SrIrRhS6 (P312)

This crystal was derived from SrIrRhO6 (P312) by replacing O by S.

PBEsol: plane-wave DFT (our DFT code), gave the structure
HSE06: hybrid DFT (our DFT code), relaxed for itself
MACE-MPA-0: machine-learned potential, relaxed for itself
HISS: hybrid DFT (our DFT code), relaxed for itself

Computing times, on virtual CPUs of a shared AMD EPYC server
Method | k-points | One run
PBEsol (our DFT code) | 6×6×5 | 21 s on 1 CPU
HSE06 (our DFT code) | 6×6×5 | 52 s on 4 CPUs
HISS (our DFT code) | 6×6×5 | 90 s on 4 CPUs
HSE06 (VASP) | 6×6×6 | not given
MACE-MPA-0 | n/a | under 1 s on 1 CPU
PBEsol+DMFT (w2dynamics) | 8×6×6 | not given
One run is the wall time to compute the 9-atom cell from scratch, at fixed geometry with those k-points, plus any analysis of its bands, orbitals and charges, which differs between methods. HSE06 (VASP) takes its exact exchange from every second k-point along each axis. DMFT's k-points and times are for primitive cells, which can have fewer atoms, and one run covers its bands and all the iterations of its loop.

The cell's proportions changed by 33% as it relaxed. A machine-learned potential finds that this structure, once disturbed, distorts and gains at least 93 meV per atom. The formation energy's elemental references include the S8 molecule. HSE06 tends to make a metal's bands too wide and its moments too large, so a GGA is often nearer to measurement. HISS tends to make a metal's bands too wide and its moments too large, so a GGA is often nearer to measurement. HISS is a doubly range-separated hybrid on PBE, with exact exchange only at middle range. The density of states is a broadened average over interpolated bands, and can be 20% or more from the value at the Fermi level itself.

Trigonal, P312 (No. 149), with a = 6.519 Å, c = 4.830 Å
S 6l (0.5976, 0.0010, 0.234)
Sr 1a (0, 0, 0)
Rh 1d (1/3, 2/3, 1/2)
Ir 1f (2/3, 1/3, 1/2)

At 0 K, PBEsol finds it unstable, with imaginary vibration at the zone centre (down to 70i cm⁻¹).

Property | PBEsol | HSE06 | MACE-MPA-0 | HISS
Formation energy (eV/atom) | −0.568 | −0.524 | −0.534 | n/a
Volume per atom (Å³) | 19.75 | 19.70 | 20.95 | 19.55
Bulk modulus (GPa) | 75 | n/a | 49 | n/a
Density of states at E_F (states/eV per atom) | 0.46 | 0.33 | n/a | 0.34
Shear modulus (GPa) | 18 | n/a | 13 | n/a
Debye temperature from elasticity (K) | 225 | n/a | 193 | n/a
Highest phonon at Γ (cm⁻¹) | 356 | 359 | 312 | 362

It has no band gap in PBEsol, and the states at the Fermi level are mainly S p. It has none in HSE06 or HISS either. Local-orbital LDA in the program SIESTA disagrees on the formation energy, giving −0.735 eV/atom. r2SCAN in our DFT code has no result, as it relaxes the crystal to another structure. Dynamical mean-field theory (PBEsol+DMFT in w2dynamics; U = 4.5 eV and J = 0.67 eV on Rh d; a static U of 3 eV on S p) describes the paramagnet at 600 K. Such results depend on U and J, and some true Mott insulators stay metals. The paramagnet is a Fermi liquid. It has a mass enhancement of 1.0 and no large unscreened d moment.